Relaxed structures: Ta5Mo3

In Ta5Mo3, every Ta atom was replaced by V, Nb or W. Each began in the structure of Ta5Mo3, and the atoms and the lattice relaxed within its symmetry.

Ta5Mo3 (P4/mmm), relaxed in vdW-DF3-opt1 (Quantum ESPRESSO):
{"group": "P4/mmm", "cell": {"a": 3.211, "c": 12.946}, "sites": [["Mo", "1b", 0, 0, 0.5], ["Mo", "2h", 0.5, 0.5, 0.1245], ["Ta", "1a", 0, 0, 0], ["Ta", "2g", 0, 0, 0.244], ["Ta", "2h", 0.5, 0.5, 0.379]]}

Ta5Mo3 (P4/mmm), relaxed in optB86b-vdW (VASP):
{"group": "P4/mmm", "cell": {"a": 3.223, "c": 13.004}, "sites": [["Mo", "1b", 0, 0, 0.5], ["Mo", "2h", 0.5, 0.5, 0.1244], ["Ta", "1a", 0, 0, 0], ["Ta", "2g", 0, 0, 0.2439], ["Ta", "2h", 0.5, 0.5, 0.3791]]}

Ta5Mo3 (P4/mmm), relaxed in r2SCAN+SOC (our DFT code):
{"group": "P4/mmm", "cell": {"a": 3.229, "c": 13.018}, "sites": [["Mo", "1b", 0, 0, 0.5], ["Mo", "2h", 0.5, 0.5, 0.1245], ["Ta", "1a", 0, 0, 0], ["Ta", "2g", 0, 0, 0.2431], ["Ta", "2h", 0.5, 0.5, 0.3797]]}

Ta5Mo3 (P4/mmm), relaxed in HSEsol+SOC (our DFT code):
{"group": "P4/mmm", "cell": {"a": 3.203, "c": 12.927}, "sites": [["Mo", "1b", 0, 0, 0.5], ["Mo", "2h", 0.5, 0.5, 0.1247], ["Ta", "1a", 0, 0, 0], ["Ta", "2g", 0, 0, 0.2414], ["Ta", "2h", 0.5, 0.5, 0.3806]]}

Ta5Mo3 (P4/mmm), relaxed in vdW-DF2 (SIESTA):
{"group": "P4/mmm", "cell": {"a": 3.297, "c": 13.3}, "sites": [["Mo", "1b", 0, 0, 0.5], ["Mo", "2h", 0.5, 0.5, 0.1245], ["Ta", "1a", 0, 0, 0], ["Ta", "2g", 0, 0, 0.2441], ["Ta", "2h", 0.5, 0.5, 0.379]]}

V5Mo3 (P4/mmm), relaxed in optB86b-vdW (VASP):
{"group": "P4/mmm", "cell": {"a": 3.035, "c": 12.105}, "sites": [["Mo", "1b", 0, 0, 0.5], ["Mo", "2h", 0.5, 0.5, 0.127], ["V", "1a", 0, 0, 0], ["V", "2g", 0, 0, 0.251], ["V", "2h", 0.5, 0.5, 0.3753]]}

V5Mo3 (P4/mmm), relaxed in r2SCAN+SOC (our DFT code):
{"group": "P4/mmm", "cell": {"a": 3.044, "c": 12.117}, "sites": [["Mo", "1b", 0, 0, 0.5], ["Mo", "2h", 0.5, 0.5, 0.1271], ["V", "1a", 0, 0, 0], ["V", "2g", 0, 0, 0.2503], ["V", "2h", 0.5, 0.5, 0.3759]]}

V5Mo3 (P4/mmm), relaxed in HSEsol+SOC (our DFT code):
{"group": "P4/mmm", "cell": {"a": 3.005, "c": 11.947}, "sites": [["Mo", "1b", 0, 0, 0.5], ["Mo", "2h", 0.5, 0.5, 0.1272], ["V", "1a", 0, 0, 0], ["V", "2g", 0, 0, 0.2508], ["V", "2h", 0.5, 0.5, 0.3756]]}

Nb5Mo3 (P4/mmm), relaxed in vdW-DF3-opt1 (Quantum ESPRESSO):
{"group": "P4/mmm", "cell": {"a": 3.216, "c": 12.907}, "sites": [["Mo", "1b", 0, 0, 0.5], ["Mo", "2h", 0.5, 0.5, 0.1246], ["Nb", "1a", 0, 0, 0], ["Nb", "2g", 0, 0, 0.2448], ["Nb", "2h", 0.5, 0.5, 0.3782]]}

Nb5Mo3 (P4/mmm), relaxed in optB86b-vdW (VASP):
{"group": "P4/mmm", "cell": {"a": 3.233, "c": 12.995}, "sites": [["Mo", "1b", 0, 0, 0.5], ["Mo", "2h", 0.5, 0.5, 0.1244], ["Nb", "1a", 0, 0, 0], ["Nb", "2g", 0, 0, 0.2446], ["Nb", "2h", 0.5, 0.5, 0.3783]]}

Nb5Mo3 (P4/mmm), relaxed in r2SCAN+SOC (our DFT code):
{"group": "P4/mmm", "cell": {"a": 3.232, "c": 13.023}, "sites": [["Mo", "1b", 0, 0, 0.5], ["Mo", "2h", 0.5, 0.5, 0.1246], ["Nb", "1a", 0, 0, 0], ["Nb", "2g", 0, 0, 0.2441], ["Nb", "2h", 0.5, 0.5, 0.3788]]}

Nb5Mo3 (P4/mmm), relaxed in HSEsol+SOC (our DFT code):
{"group": "P4/mmm", "cell": {"a": 3.193, "c": 12.883}, "sites": [["Mo", "1b", 0, 0, 0.5], ["Mo", "2h", 0.5, 0.5, 0.1247], ["Nb", "1a", 0, 0, 0], ["Nb", "2g", 0, 0, 0.2435], ["Nb", "2h", 0.5, 0.5, 0.3789]]}

Nb5Mo3 (P4/mmm), relaxed in vdW-DF2 (SIESTA):
{"group": "P4/mmm", "cell": {"a": 3.309, "c": 13.314}, "sites": [["Mo", "1b", 0, 0, 0.5], ["Mo", "2h", 0.5, 0.5, 0.1245], ["Nb", "1a", 0, 0, 0], ["Nb", "2g", 0, 0, 0.2446], ["Nb", "2h", 0.5, 0.5, 0.3783]]}

W5Mo3 (P4/mmm), relaxed in optB86b-vdW (VASP):
{"group": "P4/mmm", "cell": {"a": 3.156, "c": 12.625}, "sites": [["Mo", "1b", 0, 0, 0.5], ["Mo", "2h", 0.5, 0.5, 0.1247], ["W", "1a", 0, 0, 0], ["W", "2g", 0, 0, 0.2499], ["W", "2h", 0.5, 0.5, 0.375]]}

W5Mo3 (P4/mmm), relaxed in r2SCAN+SOC (our DFT code):
{"group": "P4/mmm", "cell": {"a": 3.16, "c": 12.659}, "sites": [["Mo", "1b", 0, 0, 0.5], ["Mo", "2h", 0.5, 0.5, 0.1247], ["W", "1a", 0, 0, 0], ["W", "2g", 0, 0, 0.2497], ["W", "2h", 0.5, 0.5, 0.3751]]}

W5Mo3 (P4/mmm), relaxed in HSEsol+SOC (our DFT code):
{"group": "P4/mmm", "cell": {"a": 3.134, "c": 12.561}, "sites": [["Mo", "1b", 0, 0, 0.5], ["Mo", "2h", 0.5, 0.5, 0.1246], ["W", "1a", 0, 0, 0], ["W", "2g", 0, 0, 0.2494], ["W", "2h", 0.5, 0.5, 0.3755]]}

V5Mo3 (P4/mmm), held on the lattice of Ta5Mo3, relaxed in r2SCAN (our DFT code):
{"group": "P4/mmm", "cell": {"a": 3.228, "c": 13.026}, "sites": [["Mo", "1b", 0, 0, 0.5], ["Mo", "2h", 0.5, 0.5, 0.1268], ["V", "1a", 0, 0, 0], ["V", "2g", 0, 0, 0.2444], ["V", "2h", 0.5, 0.5, 0.3802]]}

V5Mo3 (P4/mmm), held on the lattice of Ta5Mo3, relaxed in PBEsol (our DFT code):
{"group": "P4/mmm", "cell": {"a": 3.206, "c": 12.932}, "sites": [["Mo", "1b", 0, 0, 0.5], ["Mo", "2h", 0.5, 0.5, 0.1267], ["V", "1a", 0, 0, 0], ["V", "2g", 0, 0, 0.2449], ["V", "2h", 0.5, 0.5, 0.3796]]}

V5Mo3 (P4/mmm), held on the lattice of Ta5Mo3, relaxed in optB86b-vdW (VASP):
{"group": "P4/mmm", "cell": {"a": 3.223, "c": 13.003}, "sites": [["Mo", "1b", 0, 0, 0.5], ["Mo", "2h", 0.5, 0.5, 0.1267], ["V", "1a", 0, 0, 0], ["V", "2g", 0, 0, 0.2453], ["V", "2h", 0.5, 0.5, 0.3792]]}

V5Mo3 (P4/mmm), held on the lattice of Ta5Mo3, relaxed in r2SCAN+SOC (our DFT code):
{"group": "P4/mmm", "cell": {"a": 3.229, "c": 13.018}, "sites": [["Mo", "1b", 0, 0, 0.5], ["Mo", "2h", 0.5, 0.5, 0.1268], ["V", "1a", 0, 0, 0], ["V", "2g", 0, 0, 0.2445], ["V", "2h", 0.5, 0.5, 0.3801]]}

V5Mo3 (P4/mmm), held on the lattice of Ta5Mo3, relaxed in HSE06 (our DFT code):
{"group": "P4/mmm", "cell": {"a": 3.231, "c": 12.989}, "sites": [["Mo", "1b", 0, 0, 0.5], ["Mo", "2h", 0.5, 0.5, 0.1272], ["V", "1a", 0, 0, 0], ["V", "2g", 0, 0, 0.2439], ["V", "2h", 0.5, 0.5, 0.381]]}

V5Mo3 (P4/mmm), held on the lattice of Ta5Mo3, relaxed in HSEsol+SOC (our DFT code):
{"group": "P4/mmm", "cell": {"a": 3.204, "c": 12.923}, "sites": [["Mo", "1b", 0, 0, 0.5], ["Mo", "2h", 0.5, 0.5, 0.127], ["V", "1a", 0, 0, 0], ["V", "2g", 0, 0, 0.2442], ["V", "2h", 0.5, 0.5, 0.3806]]}
